Cr2Te3 (R-3)

The starting structure is that of Cr2Se3 (R-3), with Se replaced by Te.

Method
PBEsol: plane-wave DFT, gave the structure
PET-OMat-S: machine-learned potential, relaxed for itself

Computing times, on virtual CPUs of a shared Intel Xeon (Granite Rapids) server
Method | k-points | One run
PBEsol | 6×6×6 | 67 s on 6 CPUs
PET-OMat-S | n/a | under 1 s on 1 CPU
One run is the wall time to compute the 10-atom cell from scratch, at fixed geometry with those k-points, plus any analysis of its bands, orbitals and charges, which differs between methods.

The density of states is a broadened average over interpolated bands, and can be 20% or more from the value at the Fermi level itself. Bulk Cr2Te3 was computed with parallel spins. At its relaxed geometry under PBEsol, the lower of two antiparallel starts ends within 15 meV per magnetic atom, so the true order is left open.

Properties
Property | PBEsol | PET-OMat-S
Formation energy (eV/atom) | −0.134 | −0.213
Spin moment per atom (μB) | 1.21 | n/a
Volume per atom (Å³) | 23.69 | 25.34
Bulk modulus (GPa) | 50 | 33
Density of states at E_F (states/eV per atom) | 0.34 | n/a
Shear modulus (GPa) | 32 | 26
Highest phonon at Γ (cm⁻¹) | 232 | 221

It has no band gap in PBEsol, and the states at the Fermi level are mainly Cr d and Te p.

Experiment
A sample of this composition has been made, with a cell that fits P-31c (Purwar et al., 2024).

Stability
At 0 K, PBEsol finds no imaginary vibration at the zone centre.

Structure
Trigonal, R-3 (No. 148, hexagonal axes), with a = 6.768 Å, c = 17.920 Å
Cr 3a (0, 0, 0), 3b (0, 0, 1/2), 6c (0, 0, 0.3292)
Te 18f (0.0017, 0.3315, 0.0831)